Computed properties of Be4ZnCdSe6 (P1)

Be4ZnCdSe6 was built from Be2ZnSe3 (Cc) by replacing 50% of the Zn by Cd in an ordered pattern.

The geometry is from HSE06 (our DFT code, 420 eV cutoff). Values from r2SCAN (our DFT code) and the machine-learned potential MACE-MPA-0 follow a separate relaxation.

Computing times, on virtual CPUs of a shared AMD EPYC server
Method | k-points | One run
HSE06 (our DFT code) | 3×3×3 | 88 s on 2 CPUs
r2SCAN (our DFT code) | 5×5×4 | 2.9 min on 1 CPU
OFR2 (VASP) | 5×5×4 | not given
rSCAN (VASP) | 5×5×4 | not given
HISS (our DFT code) | 3×3×3 | 1.9 min on 2 CPUs
MACE-MPA-0 | n/a | under 1 s on 1 CPU
One run is the wall time to compute the 12-atom cell from scratch, at fixed geometry with those k-points, plus any analysis of its bands, orbitals and charges, which differs between methods. Semilocal runs correct the energies, forces and stresses of HSE06 (our DFT code) and HISS (our DFT code) for a coarse k-mesh, and a single run's time leaves them out.

The HSE06 k-mesh is coarse, which can put its gap about 0.05 eV off.

The crystal is triclinic (P1). Its primitive cell in POSCAR format:
Be4ZnCdSe6
1.0
-6.6273 -0.0103 -0.0146
3.3377 5.7272 -0.013
1.0615 -1.8465 -6.2048
Be Cd Zn Se
4 1 1 6
Direct
0.5821 0.4159 0.9988
0.4197 0.5875 0.4981
0.2522 0.7409 0.9977
0.7397 0.2545 0.4973
0.9135 0.0852 0.0055
0.0906 0.9134 0.5014
0.9569 0.7437 0.1105
0.7614 0.9542 0.5891
0.1282 0.6012 0.6308
0.5819 0.1277 0.1341
0.333 0.4952 0.1366
0.4777 0.3175 0.6337

Property | Method and value
Band gap (eV) | HSE06 gives 3.48, r2SCAN gives 3.08
Formation energy (eV/atom) | HSE06 gives −0.860, r2SCAN gives −0.860, MACE-MPA-0 gives −0.720
Volume per atom (Å³) | HSE06 gives 19.64, r2SCAN gives 19.68, MACE-MPA-0 gives 20.24
Bulk modulus (GPa) | MACE-MPA-0 gives 67

In HSE06 the gap is indirect.

At 0 K, HSE06 finds no imaginary vibration at the zone centre. Its HSE06 energy of mixing from Be2ZnSe3 and Be2CdSe3 in the Cc structure is +5 meV/atom.